Relaxed structures: GeSiO4

Hydrostatic pressure was applied to GeSiO4. The atoms and the lattice relaxed at each pressure.

GeSiO4 (Cmmm), at 1.5 GPa, relaxed in PBEsol (VASP):
{"group": "Cmmm", "cell": {"a": 6.049, "b": 6.114, "c": 2.782}, "sites": [["Ge", "2c", 0, 0.5, 0.5], ["O", "4g", 0.2034, 0.5, 0], ["O", "4j", 0, 0.1861, 0.5], ["Si", "2a", 0, 0, 0]]}

GeSiO4 (Cmmm), at 3 GPa, relaxed in PBEsol (VASP):
{"group": "Cmmm", "cell": {"a": 6.036, "b": 6.1, "c": 2.779}, "sites": [["Ge", "2c", 0, 0.5, 0.5], ["O", "4g", 0.2035, 0.5, 0], ["O", "4j", 0, 0.1863, 0.5], ["Si", "2a", 0, 0, 0]]}

GeSiO4 (Cmmm), at 6 GPa, relaxed in PBEsol (VASP):
{"group": "Cmmm", "cell": {"a": 6.011, "b": 6.073, "c": 2.773}, "sites": [["Ge", "2c", 0, 0.5, 0.5], ["O", "4g", 0.2039, 0.5, 0], ["O", "4j", 0, 0.1867, 0.5], ["Si", "2a", 0, 0, 0]]}
